Relaxed structures: SrAuBi

Films of SrAuBi with (11-20) faces were cut to different thicknesses. Each has the bulk's composition, and bare surfaces. The in-plane lattice was held at the bulk's, and all atoms relaxed.

The (11-20) surface of SrAuBi (P63/mmc), 4.9 Å film, relaxed in PBE (VASP):
12
Lattice="8.8881 0 0 0 8.4831 0 0 0 15.4485" pbc="T T F"
Bi 2.222 1.411 6.176
Bi 6.666 7.072 6.176
Au 6.666 1.376 6.863
Sr 0 4.242 6.928
Sr 4.444 4.242 6.928
Au 2.222 7.107 6.863
Sr 0 0 8.521
Sr 4.444 0 8.521
Au 2.222 2.865 8.586
Au 6.666 5.618 8.586
Bi 6.666 2.83 9.273
Bi 2.222 5.653 9.273

The (11-20) surface of SrAuBi (P63/mmc), 7.3 Å film, relaxed in PBE (VASP):
18
Lattice="8.8881 0 0 0 8.4831 0 0 0 17.897" pbc="T T F"
Bi 2.222 1.69 6.185
Bi 6.666 6.793 6.185
Sr 0 4.242 6.786
Sr 4.444 4.242 6.786
Au 6.666 0.982 6.895
Au 2.222 7.501 6.895
Sr 0 0 8.949
Sr 4.444 0 8.949
Au 2.222 2.475 8.949
Bi 6.666 2.945 8.949
Bi 2.222 5.538 8.949
Au 6.666 6.008 8.949
Au 6.666 0.982 11.002
Au 2.222 7.501 11.002
Sr 0 4.242 11.111
Sr 4.444 4.242 11.111
Bi 2.222 1.69 11.712
Bi 6.666 6.793 11.712

The (11-20) surface of SrAuBi (P63/mmc), 9.8 Å film, relaxed in PBE (VASP):
24
Lattice="8.8881 0 0 0 8.4831 0 0 0 20.3455" pbc="T T F"
Bi 2.222 1.637 6.146
Bi 6.666 6.846 6.146
Au 6.666 1.022 6.893
Sr 0 4.242 6.851
Sr 4.444 4.242 6.851
Au 2.222 7.461 6.893
Au 2.222 2.637 8.795
Au 6.666 5.846 8.795
Sr 0 0 8.891
Sr 4.444 0 8.891
Bi 6.666 2.89 9.003
Bi 2.222 5.594 9.003
Bi 2.222 1.352 11.343
Bi 6.666 7.131 11.343
Sr 0 4.242 11.455
Sr 4.444 4.242 11.455
Au 6.666 1.605 11.55
Au 2.222 6.878 11.55
Sr 0 0 13.495
Sr 4.444 0 13.495
Au 2.222 3.22 13.453
Au 6.666 5.263 13.453
Bi 6.666 2.604 14.2
Bi 2.222 5.879 14.2
